Computed properties of Ni3Cu3Al2 (P-4m2)

The starting structure is that of Cu3Al (Fm-3m), with 1/2 of the Cu replaced by Ni in one ordered arrangement.

Our DFT code relaxed the cell in PBEsol, with our DFT code's soft PAW datasets, plane waves to 420 eV, Gaussian smearing of 0.1 eV. A copy was also relaxed with the machine-learned potential PET-OMat-S.

Computing times, on virtual CPUs of a shared Intel Xeon (Granite Rapids) server
Method | k-points | One run
PBEsol (our DFT code) | 10×10×6 | 2.1 min on 1 CPU
r2SCAN (VASP) | 10×10×6 | not given
PET-OMat-S | n/a | under 1 s on 1 CPU
One run is the wall time to compute the 8-atom cell from scratch, at fixed geometry with those k-points, plus any analysis of its bands, orbitals and charges, which differs between methods.

The density of states is a broadened average over interpolated bands, and can be 20% or more from the value at the Fermi level itself. The properties listed below are for a state with no moment on Ni. The k-mesh alone can make changes of about 3% in the density of states, so its trend here is hardly resolved.

Property | PBEsol | PET-OMat-S
Formation energy (eV/atom) | −0.353 | −0.345
Volume per atom (Å³) | 11.37 | 11.74
Bulk modulus (GPa) | 178 | 157
Density of states at E_F (states/eV per atom) | 0.33 | n/a
Shear modulus (GPa) | 80 | 62
Debye temperature from elasticity (K) | 476 | 425
Highest phonon at Γ (cm⁻¹) | 329 | 319

It has no band gap in PBEsol. The force field EAM disagrees on the bulk modulus, giving 62 GPa.

At 0 K, PBEsol finds no imaginary vibration at the zone centre.

The crystal is tetragonal (P-4m2). Its primitive cell in JSON:
{"lattice_angstrom": [[0.0, -2.5832, 2.5832], [0.0, 2.5832, 2.5832], [-6.8179, 0.0, 0.0]], "species": ["Al", "Al", "Ni", "Ni", "Ni", "Cu", "Cu", "Cu"], "fractional": [[0.5, 0.0, 0.7425], [0.0, 0.5, 0.2575], [0.5, 0.5, 0.5], [0.0, 0.0, 0.5], [0.0, 0.0, 0.0], [0.5, 0.0, 0.2526], [0.5, 0.5, 0.0], [0.0, 0.5, 0.7474]]}